Computed properties of Mg4LaZn3 (P4/mmm)

Mg4LaZn3 was built from Mg4LaGa3 (P4/mmm) by replacing Ga by Zn.

r2SCAN: meta-GGA DFT, gave the structure
HSE06: hybrid DFT, relaxed for itself
PBEsol: plane-wave DFT, relaxed for itself
PET-MAD-S 1.6: machine-learned potential, relaxed for itself

Computing times, on virtual CPUs of a shared AMD EPYC server
Method | k-points | One run
r2SCAN | 8×8×4 | 51 s on 1 CPU
PBEsol | 8×8×4 | 26 s on 1 CPU
r2SCAN+SOC | 8×8×4 | 62 s on 2 CPUs
HSE06 | 7×7×3 | 36 s on 4 CPUs
HISS | 7×7×3 | 42 s on 4 CPUs
PET-MAD-S 1.6 | n/a | under 1 s on 1 CPU
One run is the wall time to compute the 8-atom cell from scratch, at fixed geometry with those k-points, plus any analysis of its bands, orbitals and charges, which differs between methods.

HSE06 tends to make a metal's bands too wide and its moments too large, so a GGA is often nearer to measurement. The density of states is a broadened average over interpolated bands, and can be 20% or more from the value at the Fermi level itself.

Formation energy (eV/atom): r2SCAN gives −0.152, HSE06 gives −0.140, PBEsol gives −0.117, PET-MAD-S 1.6 gives −0.176
Volume per atom (Å³): r2SCAN gives 22.44, HSE06 gives 22.96, PBEsol gives 21.93, PET-MAD-S 1.6 gives 22.12
Density of states at E_F (states/eV per atom): r2SCAN gives 0.65, HSE06 gives 0.56, PBEsol gives 0.69
Highest phonon at Γ (cm⁻¹): PBEsol gives 263, PET-MAD-S 1.6 gives 263

It has no band gap in r2SCAN, and the states at the Fermi level are mainly La d and Zn p. It has none in HSE06 or HISS either.

At 0 K, PBEsol finds it unstable against strain.

The crystal is tetragonal, P4/mmm (No. 123), with a = 4.472 Å, c = 8.975 Å. Its sites are Mg 4i (0, 1/2, 0.322); Zn 1b (0, 0, 1/2), 2h (1/2, 1/2, 0.135); La 1a (0, 0, 0).